Relaxed structures: In2BNP2

A uniaxial stress strained In2BNP2 along [001]. Positive strain is tensile. Indices refer to the conventional cell of the ordered crystal (Cm). The atoms and the rest of the lattice relaxed, so that the only stress is the imposed one.

In2BNP2 (Cm), relaxed in HISS (our DFT code):
{"group": "Cm", "cell": {"a": 11.756, "b": 3.568, "c": 5.245, "beta": 114.67}, "sites": [["B", "2a", 0.4749, 0.5, 0.0135], ["In", "2a", 0.1812, 0.5, 0.7026], ["In", "2a", 0.3471, 0, 0.2997], ["N", "2a", 0.3596, 0.5, 0.0699], ["P", "2a", 0.144, 0, 0.3489], ["P", "2a", 0.4931, 0, 0.8154]]}

In2BNP2 (Cm), -0.75% uniaxial strain along [001], relaxed in r2SCAN (our DFT code):
{"group": "Cm", "cell": {"a": 11.855, "b": 3.61, "c": 5.255, "beta": 114.43}, "sites": [["B", "2a", 0.4747, 0.5, 0.0141], ["In", "2a", 0.1811, 0.5, 0.7019], ["In", "2a", 0.3472, 0, 0.3005], ["N", "2a", 0.3603, 0.5, 0.0698], ["P", "2a", 0.1435, 0, 0.3474], ["P", "2a", 0.4932, 0, 0.8162]]}

In2BNP2 (Cm), -0.75% uniaxial strain along [001], relaxed in PBEsol (our DFT code):
{"group": "Cm", "cell": {"a": 11.823, "b": 3.574, "c": 5.242, "beta": 114.54}, "sites": [["B", "2a", 0.4748, 0.5, 0.0126], ["In", "2a", 0.1809, 0.5, 0.7029], ["In", "2a", 0.3474, 0, 0.3018], ["N", "2a", 0.3604, 0.5, 0.0695], ["P", "2a", 0.1428, 0, 0.3444], ["P", "2a", 0.4936, 0, 0.8187]]}

In2BNP2 (Cm), -0.75% uniaxial strain along [001], relaxed in optPBE-vdW (VASP):
{"group": "Cm", "cell": {"a": 11.99, "b": 3.644, "c": 5.324, "beta": 114.56}, "sites": [["B", "2a", 0.4748, 0.5, 0.0143], ["In", "2a", 0.1804, 0.5, 0.701], ["In", "2a", 0.3472, 0, 0.3018], ["N", "2a", 0.3614, 0.5, 0.0692], ["P", "2a", 0.1427, 0, 0.3455], ["P", "2a", 0.4935, 0, 0.8183]]}

In2BNP2 (Cm), -0.75% uniaxial strain along [001], relaxed in HISS (our DFT code):
{"group": "Cm", "cell": {"a": 11.766, "b": 3.577, "c": 5.206, "beta": 114.44}, "sites": [["B", "2a", 0.4748, 0.5, 0.0134], ["In", "2a", 0.1814, 0.5, 0.703], ["In", "2a", 0.347, 0, 0.2995], ["N", "2a", 0.3597, 0.5, 0.0701], ["P", "2a", 0.1439, 0, 0.3487], ["P", "2a", 0.4932, 0, 0.8154]]}

In2BNP2 (Cm), -0.75% uniaxial strain along [001], relaxed in HSE06 (our DFT code):
{"group": "Cm", "cell": {"a": 11.825, "b": 3.596, "c": 5.238, "beta": 114.43}, "sites": [["B", "2a", 0.4746, 0.5, 0.0133], ["In", "2a", 0.1813, 0.5, 0.7025], ["In", "2a", 0.3473, 0, 0.3004], ["N", "2a", 0.36, 0.5, 0.0699], ["P", "2a", 0.1434, 0, 0.347], ["P", "2a", 0.4933, 0, 0.8169]]}

In2BNP2 (Cm), -1.5% uniaxial strain along [001], relaxed in r2SCAN (our DFT code):
{"group": "Cm", "cell": {"a": 11.865, "b": 3.62, "c": 5.215, "beta": 114.19}, "sites": [["B", "2a", 0.4746, 0.5, 0.0139], ["In", "2a", 0.1813, 0.5, 0.7023], ["In", "2a", 0.347, 0, 0.3003], ["N", "2a", 0.3603, 0.5, 0.0701], ["P", "2a", 0.1434, 0, 0.3473], ["P", "2a", 0.4933, 0, 0.8161]]}

In2BNP2 (Cm), -1.5% uniaxial strain along [001], relaxed in PBEsol (our DFT code):
{"group": "Cm", "cell": {"a": 11.833, "b": 3.584, "c": 5.202, "beta": 114.31}, "sites": [["B", "2a", 0.4748, 0.5, 0.0124], ["In", "2a", 0.1812, 0.5, 0.7033], ["In", "2a", 0.3472, 0, 0.3016], ["N", "2a", 0.3604, 0.5, 0.0698], ["P", "2a", 0.1427, 0, 0.3443], ["P", "2a", 0.4937, 0, 0.8187]]}

In2BNP2 (Cm), -1.5% uniaxial strain along [001], relaxed in optPBE-vdW (VASP):
{"group": "Cm", "cell": {"a": 12.0, "b": 3.654, "c": 5.283, "beta": 114.33}, "sites": [["B", "2a", 0.4747, 0.5, 0.0141], ["In", "2a", 0.1807, 0.5, 0.7013], ["In", "2a", 0.347, 0, 0.3016], ["N", "2a", 0.3614, 0.5, 0.0694], ["P", "2a", 0.1427, 0, 0.3453], ["P", "2a", 0.4936, 0, 0.8182]]}

In2BNP2 (Cm), -1.5% uniaxial strain along [001], relaxed in HISS (our DFT code):
{"group": "Cm", "cell": {"a": 11.775, "b": 3.586, "c": 5.167, "beta": 114.2}, "sites": [["B", "2a", 0.4748, 0.5, 0.0132], ["In", "2a", 0.1816, 0.5, 0.7034], ["In", "2a", 0.3468, 0, 0.2993], ["N", "2a", 0.3597, 0.5, 0.0703], ["P", "2a", 0.1438, 0, 0.3485], ["P", "2a", 0.4933, 0, 0.8153]]}

In2BNP2 (Cm), -1.5% uniaxial strain along [001], relaxed in HSE06 (our DFT code):
{"group": "Cm", "cell": {"a": 11.835, "b": 3.605, "c": 5.199, "beta": 114.19}, "sites": [["B", "2a", 0.4746, 0.5, 0.0132], ["In", "2a", 0.1815, 0.5, 0.7029], ["In", "2a", 0.3472, 0, 0.3002], ["N", "2a", 0.3601, 0.5, 0.0701], ["P", "2a", 0.1433, 0, 0.3468], ["P", "2a", 0.4934, 0, 0.8168]]}

In2BNP2 (Cm), -2.25% uniaxial strain along [001], relaxed in r2SCAN (our DFT code):
{"group": "Cm", "cell": {"a": 11.876, "b": 3.629, "c": 5.176, "beta": 113.96}, "sites": [["B", "2a", 0.4745, 0.5, 0.0137], ["In", "2a", 0.1815, 0.5, 0.7027], ["In", "2a", 0.3468, 0, 0.3], ["N", "2a", 0.3604, 0.5, 0.0703], ["P", "2a", 0.1433, 0, 0.3471], ["P", "2a", 0.4934, 0, 0.8161]]}

In2BNP2 (Cm), -2.25% uniaxial strain along [001], relaxed in PBEsol (our DFT code):
{"group": "Cm", "cell": {"a": 11.843, "b": 3.594, "c": 5.163, "beta": 114.07}, "sites": [["B", "2a", 0.4747, 0.5, 0.0122], ["In", "2a", 0.1814, 0.5, 0.7036], ["In", "2a", 0.3469, 0, 0.3014], ["N", "2a", 0.3605, 0.5, 0.07], ["P", "2a", 0.1427, 0, 0.3441], ["P", "2a", 0.4939, 0, 0.8187]]}

In2BNP2 (Cm), -2.25% uniaxial strain along [001], relaxed in optPBE-vdW (VASP):
{"group": "Cm", "cell": {"a": 12.01, "b": 3.664, "c": 5.243, "beta": 114.1}, "sites": [["B", "2a", 0.4746, 0.5, 0.0139], ["In", "2a", 0.1809, 0.5, 0.7016], ["In", "2a", 0.3468, 0, 0.3014], ["N", "2a", 0.3614, 0.5, 0.0697], ["P", "2a", 0.1426, 0, 0.3452], ["P", "2a", 0.4937, 0, 0.8181]]}

In2BNP2 (Cm), -2.25% uniaxial strain along [001], relaxed in HISS (our DFT code):
{"group": "Cm", "cell": {"a": 11.785, "b": 3.595, "c": 5.127, "beta": 113.96}, "sites": [["B", "2a", 0.4747, 0.5, 0.0131], ["In", "2a", 0.1818, 0.5, 0.7038], ["In", "2a", 0.3467, 0, 0.2991], ["N", "2a", 0.3597, 0.5, 0.0705], ["P", "2a", 0.1438, 0, 0.3483], ["P", "2a", 0.4934, 0, 0.8153]]}

In2BNP2 (Cm), -2.25% uniaxial strain along [001], relaxed in HSE06 (our DFT code):
{"group": "Cm", "cell": {"a": 11.845, "b": 3.614, "c": 5.159, "beta": 113.95}, "sites": [["B", "2a", 0.4745, 0.5, 0.013], ["In", "2a", 0.1817, 0.5, 0.7033], ["In", "2a", 0.347, 0, 0.3], ["N", "2a", 0.3601, 0.5, 0.0704], ["P", "2a", 0.1432, 0, 0.3465], ["P", "2a", 0.4935, 0, 0.8168]]}

In2BNP2 (Cm), -2.25% uniaxial strain along [001], other dimensions held, relaxed in r2SCAN (our DFT code):
{"group": "Cm", "cell": {"a": 11.801, "b": 3.601, "c": 5.176, "beta": 114.16}, "sites": [["B", "2a", 0.4748, 0.5, 0.0132], ["In", "2a", 0.1814, 0.5, 0.7027], ["In", "2a", 0.347, 0, 0.3005], ["N", "2a", 0.3602, 0.5, 0.0704], ["P", "2a", 0.1433, 0, 0.3468], ["P", "2a", 0.4933, 0, 0.8164]]}

In2BNP2 (Cm), -2.25% uniaxial strain along [001], other dimensions held, relaxed in PBEsol (our DFT code):
{"group": "Cm", "cell": {"a": 11.767, "b": 3.564, "c": 5.163, "beta": 114.28}, "sites": [["B", "2a", 0.4749, 0.5, 0.0117], ["In", "2a", 0.1812, 0.5, 0.7037], ["In", "2a", 0.3472, 0, 0.302], ["N", "2a", 0.3603, 0.5, 0.07], ["P", "2a", 0.1427, 0, 0.3438], ["P", "2a", 0.4937, 0, 0.8188]]}

In2BNP2 (Cm), -2.25% uniaxial strain along [001], other dimensions held, relaxed in optPBE-vdW (VASP):
{"group": "Cm", "cell": {"a": 11.935, "b": 3.635, "c": 5.243, "beta": 114.29}, "sites": [["B", "2a", 0.4749, 0.5, 0.0134], ["In", "2a", 0.1807, 0.5, 0.7018], ["In", "2a", 0.347, 0, 0.3018], ["N", "2a", 0.3612, 0.5, 0.0697], ["P", "2a", 0.1426, 0, 0.345], ["P", "2a", 0.4935, 0, 0.8183]]}

In2BNP2 (Cm), -2.25% uniaxial strain along [001], other dimensions held, relaxed in HISS (our DFT code):
{"group": "Cm", "cell": {"a": 11.711, "b": 3.569, "c": 5.127, "beta": 114.17}, "sites": [["B", "2a", 0.4749, 0.5, 0.0126], ["In", "2a", 0.1816, 0.5, 0.7038], ["In", "2a", 0.3468, 0, 0.2995], ["N", "2a", 0.3596, 0.5, 0.0706], ["P", "2a", 0.1438, 0, 0.3479], ["P", "2a", 0.4933, 0, 0.8156]]}

In2BNP2 (Cm), -2.25% uniaxial strain along [001], other dimensions held, relaxed in HSE06 (our DFT code):
{"group": "Cm", "cell": {"a": 11.769, "b": 3.587, "c": 5.159, "beta": 114.17}, "sites": [["B", "2a", 0.4747, 0.5, 0.0126], ["In", "2a", 0.1816, 0.5, 0.7033], ["In", "2a", 0.3472, 0, 0.3004], ["N", "2a", 0.3599, 0.5, 0.0704], ["P", "2a", 0.1432, 0, 0.3463], ["P", "2a", 0.4934, 0, 0.8171]]}
